Relaxed structures: GeSi5

Films of GeSi5 with (11-20) faces were cut to different thicknesses. Hydrogen caps every broken bond. Indices refer to the conventional cell of the ordered crystal (P3m1). On the cubic axes of the simpler crystal in which Si and Ge aren't told apart, (11-20) is of the type {110}. The in-plane lattice was held at the bulk's, and all atoms relaxed.

GeSi5 (P3m1), relaxed in PBE (GPAW):
{"group": "P3m1", "cell": {"a": 3.904, "c": 9.557}, "sites": [["Ge", "1a", 0, 0, 0.4999], ["Si", "1a", 0, 0, 0.7543], ["Si", "1b", "1/3", "2/3", 0.0835], ["Si", "1b", "1/3", "2/3", 0.8352], ["Si", "1c", "2/3", "1/3", 0.1648], ["Si", "1c", "2/3", "1/3", 0.4123]]}

The (11-20) surface of GeSi5 (P3m1), 3.9 Å film, hydrogen-capped, relaxed in PBE (GPAW):
24
Lattice="9.5567 0 0 0 6.7612 0 0 0 17.4847" pbc="T T F"
H 5.282 2.612 6.511
H 5.109 6.356 6.547
H 2.07 0.433 6.576
H 8.263 1.827 6.58
H 1.868 4.055 6.56
H 8.494 4.963 6.558
Si 1.566 1.142 7.806
Si 8.767 1.115 7.807
Si 2.368 3.357 7.796
Ge 4.775 3.379 7.777
Si 5.618 5.628 7.762
Si 7.969 5.657 7.787
Si 5.618 2.247 9.723
Si 7.969 2.276 9.697
Si 1.566 4.523 9.679
Si 8.767 4.495 9.678
Si 2.368 6.738 9.689
Ge 4.775 6.76 9.708
H 1.868 0.675 10.925
H 8.494 1.582 10.926
H 5.109 2.975 10.937
H 2.07 3.814 10.909
H 8.263 5.207 10.905
H 5.282 5.993 10.974

The (11-20) surface of GeSi5 (P3m1), 5.9 Å film, hydrogen-capped, relaxed in PBE (GPAW):
30
Lattice="9.5567 0 0 0 6.7612 0 0 0 19.4366" pbc="T T F"
H 5.258 2.613 6.49
H 5.129 6.367 6.535
H 2.077 0.442 6.577
H 8.266 1.814 6.577
H 1.844 4.06 6.576
H 8.51 4.953 6.577
Si 1.571 1.14 7.813
Si 8.769 1.112 7.813
Si 2.357 3.364 7.81
Ge 4.767 3.385 7.761
Si 5.623 5.629 7.752
Si 7.976 5.649 7.802
Si 5.609 2.258 9.718
Si 7.972 2.261 9.718
Si 1.572 4.515 9.718
Si 8.757 4.503 9.718
Ge 4.791 6.749 9.718
Si 2.364 6.752 9.718
Si 1.571 1.14 11.623
Si 8.769 1.112 11.624
Si 2.357 3.364 11.627
Si 7.976 5.649 11.634
Ge 4.767 3.385 11.676
Si 5.623 5.629 11.685
H 2.077 0.442 12.859
H 8.266 1.814 12.859
H 5.258 2.613 12.946
H 1.844 4.06 12.861
H 8.51 4.953 12.86
H 5.129 6.367 12.901

The (11-20) surface of GeSi5 (P3m1), 7.8 Å film, hydrogen-capped, relaxed in PBE (GPAW):
36
Lattice="9.5567 0 0 0 6.7612 0 0 0 21.3885" pbc="T T F"
H 5.247 2.615 6.475
H 5.144 6.366 6.519
H 2.08 0.442 6.587
H 8.261 1.813 6.586
H 1.835 4.061 6.584
H 8.517 4.953 6.584
Si 5.625 5.629 7.742
Si 1.569 1.141 7.82
Si 8.77 1.111 7.819
Si 2.355 3.366 7.816
Ge 4.765 3.387 7.75
Si 7.979 5.647 7.809
Si 5.611 2.258 9.706
Si 7.974 2.258 9.728
Si 1.575 4.512 9.731
Si 8.758 4.504 9.73
Si 2.358 6.756 9.73
Ge 4.786 6.752 9.706
Si 1.575 1.131 11.658
Si 8.758 1.123 11.658
Si 2.358 3.376 11.659
Ge 4.786 3.372 11.682
Si 5.611 5.638 11.683
Si 7.974 5.638 11.66
Ge 4.765 0.007 13.638
Si 5.625 2.248 13.647
Si 7.979 2.266 13.579
Si 1.569 4.522 13.568
Si 8.77 4.492 13.569
Si 2.355 6.746 13.573
H 1.835 0.68 14.805
H 8.517 1.572 14.804
H 2.08 3.822 14.801
H 8.261 5.193 14.803
H 5.144 2.985 14.869
H 5.247 5.995 14.913
